Crystal record: GdPt9Cd2 (P4/mbm)

The starting structure is that of ErNi9In2 (P4/mbm), with Er replaced by Gd, Ni replaced by Pt, and In replaced by Cd.

Method
VASP relaxed the atoms and the lattice in PBE+U, with PBE PAW potentials (Cd, Gd, Pt), a 520 eV cutoff, Gaussian smearing of 0.1 eV, U = 6 eV on Gd f and 3×3×5 k-points along the computed cell's own vectors. The spins are collinear and spin–orbit coupling is left out, so no moment has an orbital part. An atom's moment is the part within a sphere round it, so the atoms' moments needn't add up to the cell's. In a test, a search of spin orders like the one below ended with antiparallel spins for three in four known antiferromagnets, and with parallel ones for seven in eight ferromagnets.

Computing times, on virtual CPUs of a shared server
Method | k-points | Work | Runs | Total CPU time
PBE+U (VASP) | 3×3×5 | 1 cell of 24 atoms, relaxed | 3 | 2.5 h
A total includes any relaxation, mostly from another method's geometry, and further runs for band edges, spin states, other properties or references, whose cells and meshes can differ.

The PBE+U formation energy is against the pure elements, each relaxed by the same method, and has no fitted corrections. In a test on known compounds, such values lay typically 0.05 eV per atom from measured enthalpies, and over 0.18 in one case of ten. It doesn't show whether the crystal is stable against other compounds.

Results
Net spin moment of the 24-atom cell: PBE+U gives 13.98 μB
Formation energy: PBE+U gives −0.359 eV/atom
Volume: PBE+U gives 18.14 Å³ per atom

In PBE+U the state given has parallel spins, and no gap or one of under 0.1 eV. Its spins started with sizes of 7 μB on Gd. The crystal was first relaxed from a start with parallel spins, and one other pattern of signs was then tried at that geometry. The first state is the one given. The other had antiparallel spins that cancel, and lay within 1 meV per atom of Gd of it, above or below. So small a difference leaves the true order open. The relaxation kept the symmetry of the atoms and their starting spins. Any distortions of under 0.02 Å were then averaged out.

Structure
The crystal is tetragonal (P4/mbm). Its 24-atom cell in extended XYZ format, in Å:
24
Lattice="9.0394 0 0 0 9.0394 0 0 0 5.3282" pbc="T T T"
Cd 1.063 5.583 0
Cd 7.976 3.457 0
Cd 3.457 1.063 0
Cd 5.583 7.976 0
Gd 4.52 4.52 0
Gd 0 0 0
Pt 0 4.52 2.664
Pt 4.52 0 2.664
Pt 5.05 6.357 2.664
Pt 3.989 2.683 2.664
Pt 8.509 1.837 2.664
Pt 0.53 7.202 2.664
Pt 6.357 3.989 2.664
Pt 2.683 5.05 2.664
Pt 1.837 0.53 2.664
Pt 7.202 8.509 2.664
Pt 2.875 7.395 4.04
Pt 6.164 1.644 4.04
Pt 1.644 2.875 4.04
Pt 7.395 6.164 4.04
Pt 6.164 1.644 1.288
Pt 2.875 7.395 1.288
Pt 7.395 6.164 1.288
Pt 1.644 2.875 1.288

Spin moments in μB, in the same order of atoms:
PBE+U: 0.00 0.00 0.00 0.00 6.89 6.89 −0.02 −0.02 −0.02 −0.02 −0.02 −0.02 −0.02 −0.02 −0.02 −0.02 −0.02 −0.02 −0.02 −0.02 −0.02 −0.02 −0.02 −0.02